Relaxed structures: TaNbO5

A uniaxial stress strained TaNbO5 along [010]. Positive strain is tensile. Indices refer to the conventional cell of the ordered crystal (Pmc21). The atoms and the rest of the lattice relaxed, so that the only stress is the imposed one.

TaNbO5 (Pmc21), -1.5% uniaxial strain along [010], relaxed in PBE (VASP):
{"group": "Pmc2_1", "cell": {"a": 3.591, "b": 5.671, "c": 12.148}, "sites": [["Nb", "2b", 0.5, 0.4036, 0.6409], ["O", "2a", 0, 0.021, 0.8846], ["O", "2a", 0, 0.4823, 0.1159], ["O", "2b", 0.5, 0.1502, 0.7314], ["O", "2b", 0.5, 0.2494, 0.5003], ["O", "2b", 0.5, 0.3504, 0.2684], ["Ta", "2b", 0.5, 0.0942, 0.3586]]}

TaNbO5 (Pmc21), -0.75% uniaxial strain along [010], relaxed in PBE (VASP):
{"group": "Pmc2_1", "cell": {"a": 3.596, "b": 5.714, "c": 12.097}, "sites": [["Nb", "2b", 0.5, 0.404, 0.641], ["O", "2a", 0, 0.0191, 0.8849], ["O", "2a", 0, 0.4841, 0.1156], ["O", "2b", 0.5, 0.1538, 0.7328], ["O", "2b", 0.5, 0.2494, 0.5003], ["O", "2b", 0.5, 0.3467, 0.267], ["Ta", "2b", 0.5, 0.0937, 0.3584]]}

TaNbO5 (Pmc21), +0.75% uniaxial strain along [010], relaxed in PBE (VASP):
{"group": "Pmc2_1", "cell": {"a": 3.606, "b": 5.8, "c": 12.004}, "sites": [["Nb", "2b", 0.5, 0.4032, 0.6416], ["O", "2a", 0, 0.0138, 0.8848], ["O", "2a", 0, 0.4894, 0.1158], ["O", "2b", 0.5, 0.1583, 0.7352], ["O", "2b", 0.5, 0.2495, 0.5003], ["O", "2b", 0.5, 0.342, 0.2645], ["Ta", "2b", 0.5, 0.0945, 0.3578]]}

TaNbO5 (Pmc21), +1.5% uniaxial strain along [010], relaxed in PBE (VASP):
{"group": "Pmc2_1", "cell": {"a": 3.612, "b": 5.843, "c": 11.96}, "sites": [["Nb", "2b", 0.5, 0.4023, 0.642], ["O", "2a", 0, 0.0107, 0.8845], ["O", "2a", 0, 0.4925, 0.1161], ["O", "2b", 0.5, 0.1597, 0.7363], ["O", "2b", 0.5, 0.2495, 0.5003], ["O", "2b", 0.5, 0.3405, 0.2634], ["Ta", "2b", 0.5, 0.0954, 0.3574]]}

TaNbO5 (Pmc21), +1.5% uniaxial strain along [010], other dimensions held, relaxed in PBE (VASP):
{"group": "Pmc2_1", "cell": {"a": 3.601, "b": 5.843, "c": 12.051}, "sites": [["Nb", "2b", 0.5, 0.3959, 0.6427], ["O", "2a", 0, 0.0069, 0.8829], ["O", "2a", 0, 0.4964, 0.1177], ["O", "2b", 0.5, 0.1496, 0.7341], ["O", "2b", 0.5, 0.2494, 0.5003], ["O", "2b", 0.5, 0.3505, 0.2656], ["Ta", "2b", 0.5, 0.1018, 0.3567]]}
